Relaxed structures: NiMoAl10

Biaxial strain was applied to NiMoAl10 in the (0001) plane. Positive strain is tensile. The atoms and the rest of the lattice relaxed, so that the only stress is the imposed one.

NiMoAl10 (P312), relaxed in PBE (VASP):
{"group": "P312", "cell": {"a": 4.876, "c": 8.927}, "sites": [["Al", "1a", 0, 0, 0], ["Al", "1c", "1/3", "2/3", 0], ["Al", "1d", "1/3", "2/3", 0.5], ["Al", "1f", "2/3", "1/3", 0.5], ["Al", "6l", 0.3348, 0.0098, 0.2479], ["Mo", "1b", 0, 0, 0.5], ["Ni", "1e", "2/3", "1/3", 0]]}

NiMoAl10 (P312), -0.5% biaxial strain in the (0001) plane, relaxed in PBE (VASP):
{"group": "P312", "cell": {"a": 4.852, "c": 8.972}, "sites": [["Al", "1a", 0, 0, 0], ["Al", "1c", "1/3", "2/3", 0], ["Al", "1d", "1/3", "2/3", 0.5], ["Al", "1f", "2/3", "1/3", 0.5], ["Al", "6l", 0.3348, 0.0094, 0.2481], ["Mo", "1b", 0, 0, 0.5], ["Ni", "1e", "2/3", "1/3", 0]]}

NiMoAl10 (P312), -1% biaxial strain in the (0001) plane, relaxed in PBE (VASP):
{"group": "P312", "cell": {"a": 4.827, "c": 9.018}, "sites": [["Al", "1a", 0, 0, 0], ["Al", "1c", "1/3", "2/3", 0], ["Al", "1d", "1/3", "2/3", 0.5], ["Al", "1f", "2/3", "1/3", 0.5], ["Al", "6l", 0.3347, 0.009, 0.2483], ["Mo", "1b", 0, 0, 0.5], ["Ni", "1e", "2/3", "1/3", 0]]}

NiMoAl10 (P312), -1.5% biaxial strain in the (0001) plane, relaxed in PBE (VASP):
{"group": "P312", "cell": {"a": 4.803, "c": 9.063}, "sites": [["Al", "1a", 0, 0, 0], ["Al", "1c", "1/3", "2/3", 0], ["Al", "1d", "1/3", "2/3", 0.5], ["Al", "1f", "2/3", "1/3", 0.5], ["Al", "6l", 0.3346, 0.0086, 0.2484], ["Mo", "1b", 0, 0, 0.5], ["Ni", "1e", "2/3", "1/3", 0]]}

NiMoAl10 (P312), -1.5% biaxial strain in the (0001) plane, other dimensions held, relaxed in PBE (VASP):
{"group": "P312", "cell": {"a": 4.803, "c": 8.927}, "sites": [["Al", "1a", 0, 0, 0], ["Al", "1c", "1/3", "2/3", 0], ["Al", "1d", "1/3", "2/3", 0.5], ["Al", "1f", "2/3", "1/3", 0.5], ["Al", "6l", 0.3351, 0.0089, 0.2479], ["Mo", "1b", 0, 0, 0.5], ["Ni", "1e", "2/3", "1/3", 0]]}
